Relaxed structures: SrYGaO4

In SrYGaO4, every Y atom was replaced by Sc, La or Lu. Each began in the structure of SrYGaO4, and the atoms and the lattice relaxed within its symmetry.

SrLaGaO4 (I4mm), relaxed in PBE (VASP):
{"group": "I4mm", "cell": {"a": 3.896, "c": 12.626}, "sites": [["Ga", "2a", 0, 0, 0.9941], ["La", "2a", 0, 0, 0.6415], ["O", "2a", 0, 0, 0.1654], ["O", "2a", 0, 0, 0.8299], ["O", "4b", 0, 0.5, 0.0058], ["Sr", "2a", 0, 0, 0.3575]]}

SrLuGaO4 (I4mm), unstable to distortion according to a learned potential, relaxed in PBE (VASP):
{"group": "I4mm", "cell": {"a": 3.818, "c": 12.125}, "sites": [["Ga", "2a", 0, 0, 0.9983], ["Lu", "2a", 0, 0, 0.6382], ["O", "2a", 0, 0, 0.1649], ["O", "2a", 0, 0, 0.8184], ["O", "4b", 0, 0.5, 0.0131], ["Sr", "2a", 0, 0, 0.354]]}

SrLaGaO4 (I4mm), held on the lattice of SrYGaO4, relaxed in PBE (VASP):
{"group": "I4mm", "cell": {"a": 3.839, "c": 12.261}, "sites": [["Ga", "2a", 0, 0, 0.9945], ["La", "2a", 0, 0, 0.6421], ["O", "2a", 0, 0, 0.1658], ["O", "2a", 0, 0, 0.8298], ["O", "4b", 0, 0.5, 0.0048], ["Sr", "2a", 0, 0, 0.3583]]}
